Relaxed structures from a DFT study of β-Ga2O3 (C2/m) with La on 4.17% of the Ga sites (1.6×10²¹ cm⁻³); periodic array of neutral dopants, site beside 6 O, at the undoped r2SCAN lattice

They can include metastable forms, forms that only their symmetry keeps from distorting, and reference structures, such as a clean host or a free molecule. Many lattices were held, and may come from another functional.

A doped cell (23 Ga, 1 La and 36 O atoms), relaxed in r2SCAN on the undoped crystal's lattice:
60
Lattice="4.7396 4.5596 5.6432 -4.7396 4.5596 -5.6432 -7.5168 4.5596 5.6385" pbc="T T T"
Ga -4.01 4.474 -3.955
O -3.512 4.564 -2.188
Ga -6.847 7.599 -1.642
O -5.787 6.105 -1.415
Ga -3.904 6.081 -0.98
O -8.173 7.599 -0.353
O -2.008 3.04 -0.327
O -2.05 6.071 -0.316
O -4.115 4.548 0.358
O -4.117 7.599 0.395
O -10.217 9.123 0.358
Ga -8.342 6.068 1.036
Ga -8.342 9.13 1.036
Ga -2.277 4.615 1.072
Ga -2.24 7.599 1.085
O -0.464 1.223 1.393
O -0.464 4.857 1.393
O -6.445 6.071 1.372
O -0.339 7.599 1.414
O -6.445 9.128 1.372
La 0.677 3.04 1.627
Ga -5.464 7.599 1.627
Ga -5.441 4.568 1.666
Ga 0.729 6.165 1.688
O -2.502 3.04 2.206
O -2.701 6.107 2.247
O -8.699 7.599 2.196
O -2.701 9.092 2.247
O -8.703 10.661 2.199
O -4.932 7.599 3.347
O -4.954 4.531 3.428
O -4.954 10.667 3.428
O 1.228 6.075 3.455
O 1.363 3.04 3.672
Ga -2.035 6.068 3.95
Ga -2.035 9.131 3.95
Ga -8.219 7.599 3.964
Ga -8.245 10.63 4.001
O -1.047 4.534 4.229
O -1.05 7.599 4.244
O -7.204 6.087 4.291
O -7.204 9.112 4.291
O -7.243 12.159 4.279
Ga -5.23 6.088 4.504
Ga -5.23 9.11 4.504
Ga 0.856 7.599 4.599
Ga -5.338 12.159 4.614
Ga 0.836 4.558 4.663
O 2.689 4.568 5.328
O -3.347 6.01 5.263
O -3.347 9.188 5.263
O -5.229 7.599 5.757
O 0.625 6.091 6.002
O -5.478 10.635 6.001
Ga -3.52 7.599 6.641
Ga 2.463 6.024 6.715
O -1.665 7.599 7.005
Ga -0.702 6.071 7.309
O -3.963 9.098 7.843
Ga -3.505 9.128 9.644

A doped cell (23 Ga, 1 La and 36 O atoms), relaxed in r2SCAN on the undoped crystal's lattice:
60
Lattice="4.7396 4.5596 5.6432 -4.7396 4.5596 -5.6432 -7.5168 4.5596 5.6385" pbc="T T T"
Ga -4.032 4.542 -3.971
O -3.65 4.533 -2.192
Ga -6.847 7.598 -1.682
O -5.824 6.1 -1.396
Ga -3.919 6.09 -1.074
O -2.023 3.039 -0.373
O -8.159 7.598 -0.361
O -2.045 6.101 -0.318
O -4.03 4.601 0.307
O -4.106 7.599 0.336
O -10.275 9.068 0.32
Ga -2.193 1.517 1.026
Ga -2.194 4.564 1.027
Ga -8.33 6.144 1.015
Ga -8.331 9.053 1.016
Ga -2.234 7.6 1.074
O -0.314 7.598 1.326
O -0.32 1.492 1.397
O -0.32 4.584 1.395
O -6.394 6.049 1.399
O -6.394 9.15 1.398
Ga 0.627 3.038 1.635
Ga -5.232 4.633 1.697
Ga 0.707 6.094 1.671
Ga -5.43 7.599 1.667
O -2.593 3.039 2.185
O -2.611 6.067 2.208
O -8.665 7.598 2.186
O -2.611 9.133 2.207
O -8.909 10.266 2.385
O 1.22 3.039 3.391
O -4.905 7.598 3.434
O -4.935 4.567 3.479
O 1.089 6.105 3.451
O -4.934 10.63 3.479
Ga -2.098 6.048 3.969
Ga -8.212 7.598 3.951
Ga -2.098 9.15 3.968
O -7.294 12.158 4.007
Ga -8.239 10.551 4.065
O -1.085 4.537 4.246
O -7.194 6.107 4.303
O -1.157 7.599 4.276
O -7.193 9.09 4.3
Ga 0.82 4.549 4.568
Ga -5.305 6.086 4.607
Ga 0.774 7.599 4.613
Ga -5.306 9.111 4.607
Ga -5.354 12.158 4.578
O -3.436 5.918 5.249
O -3.435 9.279 5.249
O 2.694 4.538 5.325
O 0.709 6.036 5.949
O -5.618 7.599 5.928
O -5.535 10.686 5.964
La -3.483 7.599 7.013
O -1.261 7.599 6.996
Ga -0.492 6.005 7.34
O -4.167 9.491 8.029
Ga -3.499 9.205 9.709
